Relaxed structures: IrAlF6

One point defect at a time was put into IrAlF6: F vacancy; Al vacancy; Ir vacancy. The perfect cell has 32 atoms. Its lattice was held, and the atoms relaxed.

IrAlF6 (R-3), relaxed in r2SCAN+D3(BJ):
{"group": "R-3", "cell": {"a": 4.839, "c": 13.153}, "sites": [["Al", "3a", 0, 0, 0], ["F", "18f", 0.0124, 0.7011, 0.0787], ["Ir", "3b", 0, 0, 0.5]]}

A neutral F vacancy in IrAlF6 (R-3), 32-atom cell, spin-polarized, relaxed in HSE06:
31
Lattice="4.9921 -2.8822 4.3765 -4.9921 -2.8822 4.3765 0 -5.7643 -4.3765" pbc="T T T"
F 1.888 -5.695 -1.059
F -0.871 -7.598 -1.04
F -1.054 -4.167 -1.049
Al 2.462 -4.329 0
Al 0.143 -8.475 0.137
F -1.385 -8.906 0.96
F 3.521 -8.839 1.037
F -4.422 -7.301 1.025
F 0.847 -7.262 1.045
F -1.655 -5.484 1.042
F 3.34 -5.521 1.039
F 0.885 -1.203 1.021
F 1.02 -4.409 1.052
F -1.882 -2.994 1.077
Ir 4.964 -5.772 2.179
Ir -2.493 -1.467 2.19
Ir -0.05 -5.642 2.273
F -0.878 -10.355 3.322
F 1.89 -8.578 3.331
F -3.399 -6.014 3.324
F 4.381 -4.246 3.336
F 1.426 -2.758 3.269
F -3.521 -2.74 3.335
F -1.073 -7.017 3.358
F 1.605 -5.961 3.419
Al 2.466 -7.201 4.372
Al 4.985 -2.897 4.37
F 0.991 -7.37 5.411
F -1.877 -5.831 5.383
F 0.905 -4.086 5.359
Ir -2.488 -4.34 6.541

A neutral F vacancy in IrAlF6 (R-3), 32-atom cell, spin-polarized, relaxed in PBEsol:
31
Lattice="4.9139 -2.837 4.3742 -4.9139 -2.837 4.3742 0 -5.674 -4.3742" pbc="T T T"
F -0.812 -7.408 -1.055
F 1.785 -5.604 -1.056
F -1 -4.165 -1.048
Al 2.422 -4.26 0
Al 0.136 -8.366 0.124
F -1.426 -8.707 0.939
F 3.424 -8.635 1.034
F -4.278 -7.185 1.027
F 3.253 -5.496 1.036
F 0.829 -1.248 1.024
F 0.86 -7.152 1.063
F -1.66 -5.455 1.053
F 0.964 -4.285 1.052
F -1.783 -2.946 1.07
Ir 4.887 -5.68 2.178
Ir -2.456 -1.444 2.19
Ir -0.052 -5.553 2.269
F -0.824 -10.125 3.318
F 1.789 -8.448 3.339
F -1.018 -6.961 3.349
F -3.31 -5.854 3.324
F 4.237 -4.177 3.332
F -3.427 -2.764 3.337
F 1.46 -2.771 3.288
F 1.614 -5.814 3.398
Al 2.427 -7.088 4.369
Al 4.907 -2.85 4.368
F 0.938 -7.188 5.407
F -1.778 -5.739 5.376
F 0.84 -4.086 5.379
Ir -2.45 -4.27 6.538

A neutral F vacancy in IrAlF6 (R-3), 32-atom cell, spin-polarized, relaxed in r2SCAN:
31
Lattice="4.8767 -2.8155 4.3886 -4.8767 -2.8155 4.3886 0 -5.6311 -4.3886" pbc="T T T"
F -0.791 -7.344 -1.053
F 1.745 -5.556 -1.054
F -0.989 -4.157 -1.048
Al 2.402 -4.229 0.001
Al 0.143 -8.288 0.133
F -1.415 -8.615 0.943
F 3.394 -8.548 1.032
F -4.223 -7.14 1.026
F 3.212 -5.466 1.037
F -1.67 -5.439 1.041
F 0.954 -4.228 1.05
F 0.804 -1.252 1.025
F 0.889 -7.1 1.061
F -1.751 -2.934 1.072
Ir 4.851 -5.637 2.185
Ir -2.44 -1.433 2.195
Ir -0.06 -5.506 2.282
F -0.801 -10.035 3.333
F 1.75 -8.374 3.348
F -3.266 -5.795 3.339
F 4.185 -4.137 3.347
F 1.447 -2.771 3.306
F -1.011 -6.942 3.362
F 1.621 -5.755 3.417
F -3.399 -2.766 3.35
Al 2.407 -7.036 4.382
Al 4.869 -2.829 4.382
F 0.928 -7.111 5.423
F -1.745 -5.701 5.389
F 0.815 -4.063 5.389
Ir -2.433 -4.238 6.561

A neutral F vacancy in IrAlF6 (R-3), 32-atom cell, spin-polarized, relaxed in r2SCAN+D3(BJ):
31
Lattice="4.8385 -2.7935 4.3845 -4.8385 -2.7935 4.3845 0 -5.5871 -4.3845" pbc="T T T"
F -0.773 -7.268 -1.054
F 1.707 -5.511 -1.052
F -0.971 -4.145 -1.046
Al 2.383 -4.196 0.001
Al 0.142 -8.225 0.132
F -1.419 -8.527 0.939
F 3.358 -8.461 1.03
F -4.166 -7.085 1.025
F -1.67 -5.417 1.039
F 3.175 -5.441 1.036
F 0.936 -4.175 1.049
F 0.784 -1.261 1.024
F 0.897 -7.046 1.063
F -1.716 -2.914 1.071
Ir 4.813 -5.593 2.183
Ir -2.422 -1.422 2.193
Ir -0.063 -5.462 2.281
F -0.783 -9.937 3.331
F 1.713 -8.308 3.345
F -3.228 -5.73 3.337
F 4.129 -4.103 3.344
F -3.362 -2.766 3.346
F 1.448 -2.767 3.307
F -0.994 -6.909 3.358
F 1.621 -5.691 3.412
Al 2.388 -6.981 4.377
Al 4.831 -2.806 4.378
F 0.91 -7.034 5.418
F -1.709 -5.656 5.382
F 0.792 -4.049 5.386
Ir -2.415 -4.204 6.555

A neutral Al vacancy in IrAlF6 (R-3), 32-atom cell, spin-polarized, relaxed in HSE06:
{"group": "R-3", "cell": {"a": 9.984, "c": 13.13}, "sites": [["Al", "9e", 0, 0.5, 0], ["F", "18f", 0.0034, 0.3095, 0.2556], ["F", "18f", 0.0082, 0.8136, 0.255], ["F", "18f", 0.0139, 0.8387, 0.9124], ["F", "18f", 0.0337, 0.1789, 0.4138], ["Ir", "3b", 0, 0, 0.5], ["Ir", "9d", 0, 0.5, 0.5]]}

A neutral Al vacancy in IrAlF6 (R-3), 32-atom cell, spin-polarized, relaxed in PBEsol:
{"group": "R-3", "cell": {"a": 9.828, "c": 13.123}, "sites": [["Al", "9e", 0, 0.5, 0], ["F", "18f", 0.0061, 0.3185, 0.2549], ["F", "18f", 0.007, 0.82, 0.255], ["F", "18f", 0.0109, 0.8396, 0.9132], ["F", "18f", 0.0246, 0.1777, 0.413], ["Ir", "3b", 0, 0, 0.5], ["Ir", "9d", 0, 0.5, 0.5]]}

A neutral Al vacancy in IrAlF6 (R-3), 32-atom cell, spin-polarized, relaxed in r2SCAN:
{"group": "R-3", "cell": {"a": 9.753, "c": 13.166}, "sites": [["Al", "9e", 0, 0.5, 0], ["F", "18f", 0.0056, 0.3198, 0.2547], ["F", "18f", 0.0065, 0.8331, 0.9133], ["F", "18f", 0.0082, 0.8229, 0.2563], ["F", "18f", 0.0239, 0.1796, 0.4133], ["Ir", "3b", 0, 0, 0.5], ["Ir", "9d", 0, 0.5, 0.5]]}

A neutral Al vacancy in IrAlF6 (R-3), 32-atom cell, spin-polarized, relaxed in r2SCAN+D3(BJ):
{"group": "R-3", "cell": {"a": 9.677, "c": 13.153}, "sites": [["Al", "9e", 0, 0.5, 0], ["F", "18f", 0.0049, 0.8321, 0.9135], ["F", "18f", 0.006, 0.3224, 0.2544], ["F", "18f", 0.0081, 0.8252, 0.2564], ["F", "18f", 0.0215, 0.1796, 0.4131], ["Ir", "3b", 0, 0, 0.5], ["Ir", "9d", 0, 0.5, 0.5]]}

A neutral Ir vacancy in IrAlF6 (R-3), 32-atom cell, spin-polarized, relaxed in HSE06:
{"group": "R-3", "cell": {"a": 9.984, "c": 13.13}, "sites": [["Al", "3a", 0, 0, 0], ["Al", "9e", 0, 0.5, 0], ["F", "18f", 0.0056, 0.1834, 0.7483], ["F", "18f", 0.0078, 0.3192, 0.2406], ["F", "18f", 0.0239, 0.8644, 0.9219], ["F", "18f", 0.0251, 0.1967, 0.4012], ["Ir", "9d", 0, 0.5, 0.5]]}

A neutral Ir vacancy in IrAlF6 (R-3), 32-atom cell, spin-polarized, relaxed in PBEsol:
{"group": "R-3", "cell": {"a": 9.828, "c": 13.123}, "sites": [["Al", "3a", 0, 0, 0], ["Al", "9e", 0, 0.5, 0], ["F", "18f", 0.0039, 0.1769, 0.7477], ["F", "18f", 0.0071, 0.3252, 0.2431], ["F", "18f", 0.0151, 0.8563, 0.9217], ["F", "18f", 0.0206, 0.1945, 0.4023], ["Ir", "9d", 0, 0.5, 0.5]]}

A neutral Ir vacancy in IrAlF6 (R-3), 32-atom cell, spin-polarized, relaxed in r2SCAN:
{"group": "R-3", "cell": {"a": 9.753, "c": 13.166}, "sites": [["Al", "3a", 0, 0, 0], ["Al", "9e", 0, 0.5, 0], ["F", "18f", 0.0023, 0.1747, 0.7486], ["F", "18f", 0.0064, 0.3476, 0.9098], ["F", "18f", 0.0133, 0.8553, 0.9219], ["F", "18f", 0.0183, 0.1948, 0.4014], ["Ir", "9d", 0, 0.5, 0.5]]}

A neutral Ir vacancy in IrAlF6 (R-3), 32-atom cell, spin-polarized, relaxed in r2SCAN+D3(BJ):
{"group": "R-3", "cell": {"a": 9.677, "c": 13.153}, "sites": [["Al", "3a", 0, 0, 0], ["Al", "9e", 0, 0.5, 0], ["F", "18f", 0.0017, 0.1726, 0.7488], ["F", "18f", 0.0045, 0.3455, 0.9104], ["F", "18f", 0.0109, 0.8531, 0.9219], ["F", "18f", 0.0167, 0.1943, 0.4016], ["Ir", "9d", 0, 0.5, 0.5]]}
